Relaxed structures: HfZrSe10

In a sheet of HfZrSe10, every Zr atom was replaced by Ti, Mo, Sn or Pt. Each began in the structure of HfZrSe10, and the atoms and the in-plane lattice relaxed within its symmetry.

A sheet of HfTiSe10, relaxed in LDA (VASP):
12
Lattice="12.0251 0 0 0 3.5703 0 0 0 17.9753" pbc="T T F"
Se 4.84 0 6.629
Se 7.185 0 6.629
Se 0 1.785 7.894
Ti 6.013 1.785 8.084
Se 2.292 0 8.491
Se 9.733 0 8.491
Se 3.813 1.785 9.454
Se 8.213 1.785 9.454
Hf 0 0 9.901
Se 6.013 0 10.003
Se 1.196 1.785 11.468
Se 10.829 1.785 11.468

A sheet of HfMoSe10, unstable to distortion according to a learned potential, relaxed in LDA (VASP):
12
Lattice="12.1586 0 0 0 3.5451 0 0 0 17.9427" pbc="T T F"
Se 4.927 0 6.685
Se 7.232 0 6.685
Se 0 1.773 7.786
Mo 6.079 1.773 8.269
Se 2.296 0 8.388
Se 9.863 0 8.388
Se 3.833 1.773 9.458
Se 8.326 1.773 9.458
Hf 0 0 9.791
Se 6.079 0 10.101
Se 1.193 1.773 11.38
Se 10.965 1.773 11.38

A sheet of HfSnSe10, unstable to distortion according to a learned potential, relaxed in LDA (VASP):
12
Lattice="12.5508 0 0 0 3.5588 0 0 0 17.8543" pbc="T T F"
Se 5.094 0 6.106
Se 7.457 0 6.106
Se 0 1.779 7.912
Sn 6.275 1.779 8.082
Se 2.308 0 8.52
Se 10.243 0 8.52
Se 3.736 1.779 9.537
Se 8.815 1.779 9.537
Hf 0 0 9.935
Se 6.275 0 10.049
Se 1.218 1.779 11.467
Se 11.333 1.779 11.467

A sheet of HfPtSe10, unstable to distortion according to a learned potential, relaxed in LDA (VASP):
12
Lattice="14.4437 0 0 0 3.5109 0 0 0 17.9407" pbc="T T F"
Se 0 1.755 7.05
Se 2.281 0 7.631
Se 12.163 0 7.631
Se 5.905 0 8.34
Se 8.539 0 8.34
Se 3.756 1.755 8.697
Se 10.688 1.755 8.697
Hf 0 0 9.084
Pt 7.222 1.755 9.686
Se 1.221 1.755 10.63
Se 13.223 1.755 10.63
Se 7.222 0 11.342

A sheet of HfPtSe10, held on the lattice of HfZrSe10, relaxed in LDA (VASP):
12
Lattice="12.1291 0 0 0 3.6393 0 0 0 17.8128" pbc="T T F"
Se 4.886 0 6.593
Se 7.243 0 6.593
Se 0 1.82 7.823
Pt 6.065 1.82 8.113
Se 2.212 0 8.333
Se 9.917 0 8.333
Se 3.578 1.82 9.562
Se 8.551 1.82 9.562
Se 6.065 0 9.812
Hf 0 0 9.898
Se 1.471 1.82 11.178
Se 10.658 1.82 11.178
